Orthorhombic LaCuSnS3 from first principles

This crystal was modelled from YCuSnS3 (Ama2) by replacing Y by La.

Structure relaxed by PBEsol in our DFT code. Also run on that structure: the hybrid HSE06 (our DFT code) and the hybrid r2SCANh+SOC (our DFT code). Relaxed separately: the machine-learned potential PET-OMat-S.

Computing times, on virtual CPUs of a shared AMD EPYC server
Method | k-points | One run
PBEsol (our DFT code) | 3×7×7 | 1.8 min on 1 CPU
r2SCAN (GPAW) | 3×7×7 | not given
HSE06 (our DFT code) | 2×4×4 | 2.3 min on 2 CPUs
r2SCANh+SOC (our DFT code) | 2×4×4 | 11 min on 8 CPUs
PET-OMat-S | n/a | 1 s on 1 CPU
One run is the wall time to compute the 12-atom cell from scratch, at fixed geometry with those k-points, plus any analysis of its bands, orbitals and charges, which differs between methods.

The formation energy's elemental references include the S8 molecule. r2SCANh is a global hybrid on r2SCAN.

data_LaCuSnS3
_symmetry_space_group_name_H-M 'Ama2'
_symmetry_Int_Tables_number 40
_cell_length_a 10.782
_cell_length_b 12.563
_cell_length_c 4.036
_cell_angle_alpha 90
_cell_angle_beta 90
_cell_angle_gamma 90
loop_
_atom_site_label
_atom_site_fract_x
_atom_site_fract_y
_atom_site_fract_z
S1 0.25 0.4245 0.4922
S2 0.0826 0.1424 0.4922
Cu1 0.25 0.0281 0.4751
La1 0 0 0.9961
Sn1 0.25 0.2438 0.8733

Sn has 3 S at 2.69 to 2.74 Å.

Property | Method and value
Band gap (eV) | PBEsol gives 1.25, HSE06 gives 1.99, r2SCANh+SOC gives 2.04
Formation energy (eV/atom) | PBEsol gives −1.110, PET-OMat-S gives −1.089
Volume per atom (Å³) | PBEsol gives 22.78, PET-OMat-S gives 24.46
Mean static permittivity | PBEsol gives 23.6
Bulk modulus (GPa) | PBEsol gives 36, PET-OMat-S gives 29
Harmonic-mean electron mass (m_e) | PBEsol gives 1.281
Harmonic-mean hole mass (m_e) | PBEsol gives 0.77
Long-wavelength refractive index | PBEsol gives 3.07

In PBEsol the gap is indirect; the valence edge is mainly S p and Cu d.

At 0 K, PBEsol finds it unstable, with imaginary vibration at the zone centre (down to 26i cm⁻¹).